Relaxed structures: EuF2

The amount of Y in EuF2 was varied, by putting it in place of one Eu atom in cells of 24 and 12 atoms. In each cell the atoms and the lattice relaxed.

Y substituting for Eu in EuF2 (Fm-3m), 12.5% Y, spin-polarized, relaxed in PBEsol (VASP):
{"group": "Fm-3m", "cell": {"a": 11.463}, "sites": [["Eu", "4b", 0, 0, 0.5], ["Eu", "24d", 0, 0.25, 0.25], ["F", "32f", 0.1151, 0.1151, 0.1151], ["F", "32f", 0.124, 0.124, 0.376], ["Y", "4a", 0, 0, 0]]}

Y substituting for Eu in EuF2 (Fm-3m), 25% Y, spin-polarized, relaxed in PBEsol (VASP):
{"group": "Pm-3m", "cell": {"a": 5.713}, "sites": [["Eu", "3c", 0, 0.5, 0.5], ["F", "8g", 0.2296, 0.2296, 0.2296], ["Y", "1a", 0, 0, 0]]}
